NiRu7 (P-6m2)

This crystal was derived from Ru (P63/mmc) by replacing 12.5% of the Ru by Ni in an ordered pattern.

Structure relaxed by r2SCAN in the program VASP. Relaxed separately: the machine-learned potential MACE-MPA-0.

Computing times, on virtual CPUs of a shared Intel Xeon server
Method | k-points | One run
r2SCAN (VASP) | 8×8×8 | not given
r2SCAN (GPAW) | 8×8×8 | 2.4 min on 8 CPUs
RPA@PBEsol (VASP) | n/a | not given
MACE-MPA-0 | n/a | under 1 s on 1 CPU
One run is the wall time to compute the 8-atom cell from scratch, at fixed geometry with those k-points, plus any analysis of its bands, orbitals and charges, which differs between methods. The RPA's time for a cell covers about twenty starts of its program, on the primitive cell and several k-meshes, which count as one run.

The properties listed below are for a state with no moment on Ni. The density of states is a broadened average over interpolated bands, and can be 20% or more from the value at the Fermi level itself.

Property | Method and value
Formation energy (eV/atom) | r2SCAN gives 0.068, MACE-MPA-0 gives 0.055
Volume per atom (Å³) | r2SCAN gives 13.23, MACE-MPA-0 gives 13.53
Bulk modulus (GPa) | MACE-MPA-0 gives 323
Density of states within 0.4 eV of E_F (states/eV per atom) | r2SCAN gives 1.03

It has no band gap in r2SCAN, and the states at the Fermi level are mainly Ru d.

At 0 K, MACE-MPA-0 finds no imaginary vibration in a supercell of 64 atoms. In r2SCAN it is unstable against its elements. The RPA's numerical error is about 5 meV per atom in a crystal with a clear gap and 15 in one without (40 in a magnetic metal), or at times three times that, so it doesn't resolve smaller differences. Its formation energies count from magnetic elements whose own energies can be 0.1 to 0.2 eV per atom off. In RPA@PBEsol (VASP), at the r2SCAN geometry and so with some strain energy, this crystal's formation energy from the elements is 0.062 eV/atom, and its energy of mixing from Ru and Ni in the P63/mmc structure is 61.4 meV/atom.

Hexagonal, P-6m2 (No. 187), with a = 5.374 Å, c = 4.234 Å
Ni 1f (2/3, 1/3, 1/2)
Ru 3k (0.1668, 0.3336, 1/2), 3j (0.5056, 0.0112, 0), 1a (0, 0, 0)